Relaxed structures: GaAl2N3

One point defect at a time was put into GaAl2N3: Ga-on-N antisite (next to 1 Al and 3 Ga); N-on-Ga antisite. The perfect cell has 24 atoms. Its lattice was held, and the atoms relaxed.

A neutral Ga-on-N antisite (next to 1 Al and 3 Ga) in GaAl2N3 (Cmc21), 24-atom cell, spin-polarized, relaxed in PBEsol (VASP):
24
Lattice="-3.1354 0 5.0583 -3.1354 0 -5.0583 -1.5677 -8.1428 0" pbc="T T T"
N -3.129 -0.912 -4.459
Ga -4.566 -3.36 -2.579
Al -3.092 -0.822 -2.572
Al -3.132 -6.364 -2.43
N -4.696 -7.256 -1.903
N -3.134 -4.525 -1.925
N -1.613 -1.657 -1.891
N -4.648 -1.58 -1.917
Al -4.746 -7.287 -0.023
Al -1.531 -7.276 -0.036
Al -4.703 -1.761 -0.043
Al -1.562 -1.762 -0.022
Ga -3.131 -4.532 0.057
Ga -6.271 -4.641 0.282
N -3.139 -6.456 0.503
N -4.716 -3.537 0.554
N -1.546 -3.539 0.566
N -3.136 -0.931 0.617
N -6.273 -6.5 0.763
Al -3.168 -6.713 2.382
Ga -4.839 -3.406 2.462
Al -3.167 -0.941 2.505
N -4.738 -7.339 3.147
Ga -3.115 -4.619 3.13

A neutral N-on-Ga antisite in GaAl2N3 (Cmc21), 24-atom cell, relaxed in PBEsol (VASP):
24
Lattice="-3.1354 0 5.0583 -3.1354 0 -5.0583 -1.5677 -8.1428 0" pbc="T T T"
N -3.148 -0.917 -4.424
Al -3.138 -6.359 -2.588
Ga -4.584 -3.539 -2.607
Al -3.128 -0.869 -2.521
N -4.691 -7.224 -1.889
N -3.136 -4.588 -1.933
N -4.7 -1.752 -1.886
N -1.571 -1.762 -1.89
N -6.269 -4.562 -0.434
Al -1.576 -7.254 0.027
Al -4.704 -7.232 0.026
Ga -3.133 -4.553 0.011
Al -4.687 -1.761 0.025
Al -1.575 -1.788 0.018
N -6.28 -6.512 0.627
N -4.583 -3.512 0.611
N -1.655 -3.541 0.604
N -3.114 -0.875 0.628
N -3.137 -6.373 0.684
Ga -4.819 -3.546 2.447
Al -3.142 -0.897 2.525
Al -3.145 -6.459 2.56
N -4.726 -7.242 3.172
N -3.149 -4.595 3.373
